Relaxed structures: AuBe

One point defect at a time was put into AuBe: Be vacancy; Au vacancy; Be-on-Au antisite. The perfect cell has 32 atoms. Its lattice was held, and the atoms relaxed.

A neutral Be vacancy in AuBe (P213), 32-atom cell, relaxed in PBEsol (VASP):
{"group": "R3", "cell": {"a": 13.173, "c": 8.067}, "sites": [["Au", "3a", 0, 0, 0.1478], ["Au", "9b", 0.0506, 0.198, 0.9492], ["Au", "9b", 0.0518, 0.6993, 0.9497], ["Au", "9b", 0.1342, 0.0196, 0.6157], ["Au", "9b", 0.148, 0.45, 0.9467], ["Au", "9b", 0.1671, 0.3347, 0.4878], ["Be", "9b", 0.0015, 0.5011, 0.8461], ["Be", "9b", 0.0193, 0.8845, 0.3865], ["Be", "9b", 0.0207, 0.3855, 0.3835], ["Be", "9b", 0.033, 0.8154, 0.7184], ["Be", "9b", 0.1859, 0.7164, 0.7188]]}

A neutral Au vacancy in AuBe (P213), 32-atom cell, relaxed in PBEsol (VASP):
{"group": "R3", "cell": {"a": 13.173, "c": 8.067}, "sites": [["Au", "9b", 0.0503, 0.1946, 0.9519], ["Au", "9b", 0.0506, 0.6981, 0.9456], ["Au", "9b", 0.1349, 0.019, 0.6135], ["Au", "9b", 0.1555, 0.4551, 0.944], ["Au", "9b", 0.1657, 0.3342, 0.4863], ["Be", "3a", 0, 0, 0.8644], ["Be", "9b", 0.0042, 0.5008, 0.8435], ["Be", "9b", 0.0171, 0.3828, 0.386], ["Be", "9b", 0.0206, 0.8812, 0.3876], ["Be", "9b", 0.0314, 0.8152, 0.7192], ["Be", "9b", 0.1894, 0.1429, 0.0499]]}

A neutral Be-on-Au antisite in AuBe (P213), 32-atom cell, relaxed in PBEsol (VASP):
{"group": "R3", "cell": {"a": 13.173, "c": 8.067}, "sites": [["Au", "9b", 0.0004, 0.497, 0.1508], ["Au", "9b", 0.0491, 0.6973, 0.9482], ["Au", "9b", 0.0516, 0.1937, 0.9559], ["Au", "9b", 0.1345, 0.0179, 0.6178], ["Au", "9b", 0.1594, 0.4583, 0.9452], ["Be", "3a", 0, 0, 0.1389], ["Be", "3a", 0, 0, 0.8482], ["Be", "9b", 0.0166, 0.3823, 0.3866], ["Be", "9b", 0.0208, 0.8851, 0.3891], ["Be", "9b", 0.0316, 0.814, 0.7205], ["Be", "9b", 0.1661, 0.3339, 0.1766], ["Be", "9b", 0.1855, 0.7193, 0.7134]]}
